Relaxed structures: Rb2BaSn2Se4

Films of Rb2BaSn2Se4 were cut with (010) or (100) faces. Each has the bulk's composition, and bare surfaces. Indices refer to the conventional cell of the ordered crystal (C2/m). The in-plane lattice was held at the bulk's, and all atoms relaxed.

The (010) surface of Rb2BaSn2Se4 (C2/m), 8.5 Å film, relaxed in r2SCAN (VASP):
36
Lattice="16.3128 0.039 0 -0.0592 8.9242 0 0 0 19.3679" pbc="T T F"
Ba 8.127 4.482 5.184
Se 11.203 3.841 5.699
Se 5.05 5.123 5.699
Rb 14.149 3.265 7.118
Rb 2.105 5.699 7.118
Sn 2.908 1.097 7.251
Se 7.387 2.296 7.286
Se 8.867 6.667 7.286
Sn 13.345 7.866 7.251
Sn 4.992 3.256 7.474
Sn 11.262 5.707 7.474
Rb 10.331 0.961 7.722
Rb 5.922 8.003 7.722
Se 0.934 2.556 7.863
Se 15.32 6.407 7.863
Ba 0 0 9.683
Se 13.07 0.348 9.678
Se 11.369 4.173 9.69
Ba 8.127 4.482 9.685
Se 4.884 4.79 9.69
Se 3.183 8.615 9.678
Se 7.193 1.925 11.505
Se 9.06 7.038 11.505
Rb 14.108 3.56 11.646
Rb 2.145 5.403 11.646
Sn 3.135 1.225 11.894
Sn 13.118 7.738 11.894
Se 0.74 2.185 12.082
Sn 5.218 3.384 12.117
Sn 11.035 5.579 12.117
Se 15.514 6.778 12.082
Rb 10.291 1.256 12.25
Rb 5.963 7.707 12.25
Se 13.237 0.68 13.669
Se 3.017 8.283 13.669
Ba 0 0 14.184

The (010) surface of Rb2BaSn2Se4 (C2/m), 8.5 Å film, relaxed in PBEsol (GPAW):
36
Lattice="16.1167 0.0048 0 -0.0769 8.7896 0 0 0 19.3679" pbc="T T F"
Ba 8.02 4.397 5.168
Se 11.061 3.702 5.723
Se 4.979 5.093 5.723
Rb 13.981 3.123 7.126
Rb 2.059 5.672 7.126
Se 7.3 2.243 7.245
Se 8.74 6.551 7.245
Sn 2.82 1.095 7.315
Sn 13.22 7.7 7.315
Sn 4.914 3.214 7.475
Sn 11.125 5.581 7.475
Rb 10.187 0.894 7.781
Rb 5.853 7.901 7.781
Se 0.926 2.612 8.045
Se 15.114 6.182 8.045
Ba 8.02 4.397 9.617
Se 12.913 0.353 9.685
Se 11.223 4.049 9.683
Se 4.817 4.745 9.683
Se 3.126 8.442 9.685
Ba 0 0 9.751
Se 7.094 1.785 11.323
Se 8.945 7.009 11.323
Rb 13.95 3.509 11.587
Rb 2.09 5.286 11.587
Sn 3.105 1.183 11.893
Sn 12.934 7.611 11.893
Se 0.72 2.154 12.123
Sn 5.2 3.303 12.053
Sn 10.84 5.492 12.053
Se 15.32 6.64 12.123
Rb 10.156 1.279 12.242
Rb 5.884 7.515 12.242
Se 13.075 0.701 13.645
Se 2.964 8.094 13.645
Ba 0 0 14.2

The (100) surface of Rb2BaSn2Se4 (C2/m), 8.1 Å film, relaxed in r2SCAN (VASP):
9
Lattice="4.2964 0 0 0 8.9244 0 0 0 19.407" pbc="T T F"
Sn 0 3.033 6.397
Se 2.148 4.789 6.534
Rb 2.148 8.259 7.864
Se 0 2.01 8.932
Ba 2.148 4.388 9.704
Se 0 6.767 10.475
Rb 2.148 0.518 11.543
Se 2.148 3.988 12.873
Sn 0 5.743 13.01

The (100) surface of Rb2BaSn2Se4 (C2/m), 8.1 Å film, relaxed in PBEsol (GPAW):
9
Lattice="4.2448 0 0 0 8.79 0 0 0 19.407" pbc="T T F"
Sn 0 2.995 6.431
Se 2.122 4.75 6.557
Rb 2.122 8.133 7.888
Se 0 1.959 8.952
Ba 2.122 4.322 9.704
Se 0 6.686 10.455
Rb 2.122 0.511 11.519
Se 2.122 3.894 12.85
Sn 0 5.649 12.976
